Relaxed structures from a DFT study of SnO2 (P42/mnm) with Cl on 3.12% of the O sites (1.7×10²¹ cm⁻³); periodic array of neutral dopants, at the undoped r2SCAN lattice

They can include metastable forms, forms that only their symmetry keeps from distorting, and reference structures, such as a clean host or a free molecule. Many lattices were held, and may come from another functional.

A doped cell (Sn16O31Cl), relaxed in r2SCAN on the undoped crystal's lattice:
{"group": "Fmm2", "cell": {"a": 12.804, "b": 13.461, "c": 13.461}, "sites": [["Cl", "4a", 0, 0, 0.8515], ["O", "4a", 0, 0, 0.1691], ["O", "4a", 0, 0, 0.3526], ["O", "4a", 0, 0, 0.6492], ["O", "8b", 0.25, 0.25, 0.0968], ["O", "8b", 0.25, 0.25, 0.4021], ["O", "8c", 0, 0.2493, 0.5969], ["O", "8c", 0, 0.2494, 0.9019], ["O", "8d", 0.2366, 0, 0.1472], ["O", "8d", 0.2445, 0, 0.8439], ["O", "16e", 0.1222, 0.0976, 0.0036], ["O", "16e", 0.125, 0.1527, 0.2527], ["O", "16e", 0.126, 0.1513, 0.7445], ["O", "16e", 0.1272, 0.0961, 0.5008], ["Sn", "4a", 0, 0, 0.0267], ["Sn", "4a", 0, 0, 0.4998], ["Sn", "8b", 0.25, 0.25, 0.2492], ["Sn", "8c", 0, 0.2496, 0.7493], ["Sn", "8d", 0.1254, 0, 0.2596], ["Sn", "8d", 0.1359, 0, 0.7284], ["Sn", "8d", 0.246, 0, 0.9951], ["Sn", "16e", 0.1251, 0.2494, 0.4998]]}

A doped cell (1 Cl, 31 O and 16 Sn atoms), relaxed in r2SCAN on the undoped crystal's lattice:
48
Lattice="4.7593 4.7593 6.4018 -4.7593 4.7593 -6.4018 -4.7593 -4.7593 6.4018" pbc="T T T"
O -3.894 3.769 -4.835
Sn -4.713 4.804 -3.251
O -3.258 6.227 -3.27
Sn -2.384 2.391 -1.604
O -3.868 3.822 -1.628
Sn -2.466 7.047 -1.606
Sn -4.75 0.012 0
Cl -7.97 1.273 0
O -3.283 1.445 0
O -1.457 3.323 0
O -3.336 6.145 0
O -3.869 -0.966 1.6
O -0.937 0.924 1.564
O -5.613 1.013 1.621
Sn -2.384 2.391 1.604
O -3.868 3.822 1.628
O 0.967 3.838 1.604
O -0.935 5.672 1.601
Sn -2.466 7.047 1.606
O -1.425 -1.379 3.034
O -6.223 -1.432 3.198
Sn -4.747 0.003 3.202
O -3.279 1.438 3.203
O -1.464 3.328 3.204
Sn 0.012 4.763 3.2
O 1.48 6.197 3.198
Sn -4.713 4.804 3.251
O -3.258 6.227 3.27
Sn -2.181 -2.176 4.664
O -3.792 -0.921 4.797
O -5.694 0.912 4.801
O -0.911 0.92 4.773
Sn -2.374 2.377 4.802
O -3.894 3.769 4.835
O 0.89 3.793 4.802
O -0.854 5.773 4.781
O -1.44 -1.403 6.402
Sn -4.752 0.001 6.402
Sn -0.001 0.004 6.402
O -3.28 1.431 6.402
O 3.135 3.17 6.402
O -1.459 3.329 6.402
Sn 4.491 4.526 6.402
O -0.911 0.92 8.03
Sn -2.374 2.377 8.002
Sn -2.181 -2.176 8.14
O -1.425 -1.379 9.77
O -0.937 0.924 11.24
